Orthorhombic AgGaSTe from first principles

This crystal was derived from CuGaSTe (I212121; itself made from CuGaS2 by substitution) by rearranging the Cu and Ga atoms into a pattern of space group Aem2, then replacing Cu by Ag.

Method
PBEsol: plane-wave DFT (GPAW), gave the structure
PET-OMat-S: machine-learned potential, relaxed for itself

Computing times, on virtual CPUs of a shared server
Method | k-points | One run
PBEsol (GPAW) | 5×5×4 | 4.5 min on 8 CPUs
PET-OMat-S | n/a | under 1 s on 1 CPU
One run is the wall time to compute the 16-atom cell from scratch, at fixed geometry with those k-points, plus any analysis of its bands, orbitals and charges, which differs between methods.

The formation energy's elemental references include the S8 molecule.

Structure
{"space_group": "Aem2 (No. 39)", "abc_angstrom": [8.4, 8.313, 11.629], "angles": [90, 90, 90], "sites": [["S", "8d", 0.2666, 0.0185, 0.3753], ["Ag", "4a", 0, 0, 0.4829], ["Ga", "4b", 0.5, 0, 0.4795], ["Ag", "4c", 0.2319, 0.25, 0.7817], ["Ga", "4c", 0.2592, 0.25, 0.2579], ["Te", "4c", 0.0128, 0.25, 0.1337], ["Te", "4c", 0.5138, 0.25, 0.1213]]}

Ga has 2 S at 2.31 to 2.36 and 2 Te at 2.52 to 2.66 Å; Ag has 2 S at 2.50 to 2.57 and 2 Te at 2.68 to 2.84 Å.

Properties
Method | Formation energy (eV/atom) | Volume per atom (Å³)
PBEsol | −0.310 | 25.37
PET-OMat-S | −0.344 | 26.87

It has no band gap in PBEsol.

Stability
At 0 K, PET-OMat-S finds it unstable, with imaginary vibration at the zone centre (down to 30i cm⁻¹).